Tetragonal Hf3ZrSe8 from first principles

Hf3ZrSe8 was built from Hf3ZrO8 (P-42m; itself made from HfO2 by substitution) by replacing O by Se.

The geometry is from PBEsol (VASP, 520 eV cutoff) under symmetry constraints. Single-point runs followed with the hybrid HSE06@PBE (GPAW) and r2SCAN (VASP). Values from the machine-learned potential SevenNet-l3i5 follow a separate relaxation.

Computing times, on virtual CPUs of a shared server
Method | k-points | One run
PBEsol (VASP) | 4×4×4 | not given
r2SCAN (VASP) | 4×4×4 | not given
HSE06@PBE (GPAW) | 2×2×2 | 2.5 min on 4 CPUs
SevenNet-l3i5 | n/a | under 1 s on 1 CPU
One run is the wall time to compute the 12-atom cell from scratch, at fixed geometry with those k-points, plus any analysis of its bands, orbitals and charges, which differs between methods.

A machine-learned potential finds that this structure, once disturbed, distorts and gains at least 175 meV per atom.

{"space_group": "P-42m (No. 111)", "abc_angstrom": [6.468, 6.468, 6.591], "angles": [90, 90, 90], "sites": [["Se", "4n", 0.2648, 0.2648, 0.7147], ["Se", "4n", 0.2215, 0.2215, 0.2041], ["Zr", "1c", 0, 0, 0.5], ["Hf", "2e", 0, 0.5, 0], ["Hf", "1b", 0.5, 0.5, 0.5]]}

Hf has 8 Se at 2.57 to 3.21 Å; Zr has 8 Se at 2.81 Å.

At 0 K, SevenNet-l3i5 finds it unstable, with imaginary vibration at the zone centre (down to 30i cm⁻¹).

Property | Method and value
Band gap (eV) | PBEsol gives 0.31, HSE06@PBE gives 1.25, r2SCAN gives 0.74
Formation energy (eV/atom) | PBEsol gives −1.058, SevenNet-l3i5 gives −1.065
Volume per atom (Å³) | PBEsol gives 22.98, SevenNet-l3i5 gives 23.98
Harmonic-mean electron mass (m_e) | PBEsol gives 0.309

In PBEsol the gap is nearly direct; the valence edge is mainly Se p; the conduction edge is mainly Hf d.